Relaxed structures: InAlSb2

In InAlSb2, one Sb atom in 14 (next to 3 Al and 1 In) was replaced by S, Ge or Sn. All runs used one cell of 28 atoms, in which the atoms and the lattice relaxed.

S substituting for Sb (next to 3 Al and 1 In) in InAlSb2 (R3m), 1 in 14, relaxed in PBEsol (VASP):
{"group": "R3", "cell": {"a": 11.783, "c": 21.946}, "sites": [["Al", "3a", 0, 0, 0.7148], ["Al", "9b", 0.0521, 0.2385, 0.3814], ["Al", "9b", 0.1555, 0.7097, 0.716], ["In", "3a", 0, 0, 0.2106], ["In", "9b", 0.0463, 0.2377, 0.8788], ["In", "9b", 0.1405, 0.7122, 0.2149], ["S", "3a", 0, 0, 0.082], ["Sb", "3a", 0, 0, 0.5941], ["Sb", "9b", 0.0475, 0.2378, 0.2598], ["Sb", "9b", 0.0521, 0.2436, 0.7507], ["Sb", "9b", 0.1429, 0.7204, 0.0861], ["Sb", "9b", 0.1453, 0.7123, 0.5951]]}

Ge substituting for Sb (next to 3 Al and 1 In) in InAlSb2 (R3m), 1 in 14, relaxed in PBEsol (VASP):
{"group": "R3", "cell": {"a": 11.746, "c": 22.009}, "sites": [["Al", "3a", 0, 0, 0.7156], ["Al", "9b", 0.0486, 0.2378, 0.3819], ["Al", "9b", 0.155, 0.7109, 0.7173], ["Ge", "3a", 0, 0, 0.0828], ["In", "3a", 0, 0, 0.2015], ["In", "9b", 0.0467, 0.238, 0.8793], ["In", "9b", 0.143, 0.7166, 0.2133], ["Sb", "3a", 0, 0, 0.5945], ["Sb", "9b", 0.0451, 0.2315, 0.2607], ["Sb", "9b", 0.0507, 0.2411, 0.7515], ["Sb", "9b", 0.1411, 0.7161, 0.0856], ["Sb", "9b", 0.1424, 0.7137, 0.5956]]}

Sn substituting for Sb (next to 3 Al and 1 In) in InAlSb2 (R3m), 1 in 14, relaxed in PBEsol (VASP):
{"group": "R3", "cell": {"a": 11.818, "c": 22.096}, "sites": [["Al", "3a", 0, 0, 0.5704], ["Al", "9b", 0.0477, 0.8115, 0.2369], ["Al", "9b", 0.1415, 0.4284, 0.5704], ["In", "3a", 0, 0, 0.0775], ["In", "9b", 0.0503, 0.8111, 0.7402], ["In", "9b", 0.1433, 0.4287, 0.0721], ["Sb", "3a", 0, 0, 0.6914], ["Sb", "9b", 0.0463, 0.8086, 0.8676], ["Sb", "9b", 0.0486, 0.8078, 0.358], ["Sb", "9b", 0.1436, 0.4291, 0.1998], ["Sb", "9b", 0.1445, 0.4313, 0.691], ["Sn", "3a", 0, 0, 0.2026]]}
